Relaxed structures: Zr4AuN3

One point defect at a time was put into Zr4AuN3: N vacancy (site 2 of 2); Zr vacancy (6-fold site); Au vacancy. The perfect cell has 48 atoms. Its lattice was held, and the atoms relaxed.

A neutral N vacancy (site 2 of 2) in Zr4AuN3 (P63/mmc), 48-atom cell, relaxed in r2SCAN:
{"group": "P31m", "cell": {"a": 5.662, "c": 24.618}, "sites": [["Au", "1a", 0, 0, 0.7498], ["Au", "2b", "1/3", "2/3", 0.7502], ["Au", "3c", 0, 0.67, 0.2502], ["N", "1a", 0, 0, 0.1069], ["N", "2b", "1/3", "2/3", 0.1072], ["N", "2b", "1/3", "2/3", 0.3921], ["N", "3c", 0, 0.3327, 0.5003], ["N", "3c", 0, 0.3333, 0.0003], ["N", "3c", 0, 0.6662, 0.8933], ["N", "3c", 0, 0.6689, 0.6069], ["Zr", "1a", 0, 0, 0.5535], ["Zr", "1a", 0, 0, 0.9457], ["Zr", "2b", "1/3", "2/3", 0.5541], ["Zr", "2b", "1/3", "2/3", 0.9456], ["Zr", "3c", 0, 0.3332, 0.8422], ["Zr", "3c", 0, 0.3334, 0.1584], ["Zr", "3c", 0, 0.3343, 0.6583], ["Zr", "3c", 0, 0.3469, 0.3405], ["Zr", "3c", 0, 0.6553, 0.4459], ["Zr", "3c", 0, 0.666, 0.0549]]}

A neutral N vacancy (site 2 of 2) in Zr4AuN3 (P63/mmc), 48-atom cell, relaxed in PBEsol:
{"group": "P31m", "cell": {"a": 5.611, "c": 24.468}, "sites": [["Au", "1a", 0, 0, 0.7498], ["Au", "2b", "1/3", "2/3", 0.7501], ["Au", "3c", 0, 0.6707, 0.2502], ["N", "1a", 0, 0, 0.1074], ["N", "2b", "1/3", "2/3", 0.1075], ["N", "2b", "1/3", "2/3", 0.3921], ["N", "3c", 0, 0.3325, 0.4999], ["N", "3c", 0, 0.3332, 0.0003], ["N", "3c", 0, 0.6664, 0.8929], ["N", "3c", 0, 0.669, 0.6073], ["Zr", "1a", 0, 0, 0.5533], ["Zr", "1a", 0, 0, 0.9458], ["Zr", "2b", "1/3", "2/3", 0.5541], ["Zr", "2b", "1/3", "2/3", 0.9457], ["Zr", "3c", 0, 0.3333, 0.8424], ["Zr", "3c", 0, 0.3336, 0.158], ["Zr", "3c", 0, 0.3343, 0.6579], ["Zr", "3c", 0, 0.3463, 0.3406], ["Zr", "3c", 0, 0.6538, 0.4463], ["Zr", "3c", 0, 0.6663, 0.0547]]}

A neutral Zr vacancy (6-fold site) in Zr4AuN3 (P63/mmc), 48-atom cell, relaxed in r2SCAN:
{"group": "P31m", "cell": {"a": 5.662, "c": 24.618}, "sites": [["Au", "1a", 0, 0, 0.7491], ["Au", "2b", "1/3", "2/3", 0.7527], ["Au", "3c", 0, 0.6661, 0.2497], ["N", "1a", 0, 0, 0.1064], ["N", "1a", 0, 0, 0.3933], ["N", "2b", "1/3", "2/3", 0.1051], ["N", "2b", "1/3", "2/3", 0.3933], ["N", "3c", 0, 0.3334, 0.5004], ["N", "3c", 0, 0.3497, 0.0016], ["N", "3c", 0, 0.6474, 0.8909], ["N", "3c", 0, 0.6673, 0.6073], ["Zr", "1a", 0, 0, 0.5549], ["Zr", "2b", "1/3", "2/3", 0.5551], ["Zr", "2b", "1/3", "2/3", 0.9461], ["Zr", "3c", 0, 0.3202, 0.8431], ["Zr", "3c", 0, 0.3333, 0.1576], ["Zr", "3c", 0, 0.3334, 0.3421], ["Zr", "3c", 0, 0.3342, 0.6587], ["Zr", "3c", 0, 0.6663, 0.4457], ["Zr", "3c", 0, 0.6754, 0.0518]]}

A neutral Zr vacancy (6-fold site) in Zr4AuN3 (P63/mmc), 48-atom cell, relaxed in PBEsol:
{"group": "P31m", "cell": {"a": 5.611, "c": 24.468}, "sites": [["Au", "1a", 0, 0, 0.7494], ["Au", "2b", "1/3", "2/3", 0.7522], ["Au", "3c", 0, 0.6661, 0.2497], ["N", "1a", 0, 0, 0.1068], ["N", "1a", 0, 0, 0.3929], ["N", "2b", "1/3", "2/3", 0.1054], ["N", "2b", "1/3", "2/3", 0.3929], ["N", "3c", 0, 0.3334, 0.5003], ["N", "3c", 0, 0.3472, 0.0014], ["N", "3c", 0, 0.6513, 0.8909], ["N", "3c", 0, 0.6672, 0.6077], ["Zr", "1a", 0, 0, 0.5548], ["Zr", "2b", "1/3", "2/3", 0.5549], ["Zr", "2b", "1/3", "2/3", 0.9461], ["Zr", "3c", 0, 0.3204, 0.8437], ["Zr", "3c", 0, 0.3333, 0.3422], ["Zr", "3c", 0, 0.3334, 0.1573], ["Zr", "3c", 0, 0.334, 0.6585], ["Zr", "3c", 0, 0.6665, 0.4458], ["Zr", "3c", 0, 0.6755, 0.0516]]}

A neutral Au vacancy in Zr4AuN3 (P63/mmc), 48-atom cell, relaxed in r2SCAN:
{"group": "P-62m", "cell": {"a": 5.662, "c": 24.618}, "sites": [["Au", "2d", "1/3", "2/3", 0.5], ["Au", "3f", 0, 0.6676, 0], ["N", "2e", 0, 0, 0.1441], ["N", "4h", "1/3", "2/3", 0.1439], ["N", "6i", 0, 0.3326, 0.2514], ["N", "6i", 0, 0.6622, 0.3578], ["Zr", "2e", 0, 0, 0.3062], ["Zr", "4h", "1/3", "2/3", 0.3061], ["Zr", "6i", 0, 0.3338, 0.0928], ["Zr", "6i", 0, 0.3377, 0.4098], ["Zr", "6i", 0, 0.6662, 0.1962]]}

A neutral Au vacancy in Zr4AuN3 (P63/mmc), 48-atom cell, relaxed in PBEsol:
{"group": "P-62m", "cell": {"a": 5.611, "c": 24.468}, "sites": [["Au", "2d", "1/3", "2/3", 0.5], ["Au", "3f", 0, 0.667, 0], ["N", "2e", 0, 0, 0.1438], ["N", "4h", "1/3", "2/3", 0.1437], ["N", "6i", 0, 0.3326, 0.2515], ["N", "6i", 0, 0.6631, 0.3585], ["Zr", "2e", 0, 0, 0.3062], ["Zr", "4h", "1/3", "2/3", 0.306], ["Zr", "6i", 0, 0.3335, 0.0931], ["Zr", "6i", 0, 0.3376, 0.4097], ["Zr", "6i", 0, 0.6665, 0.1966]]}
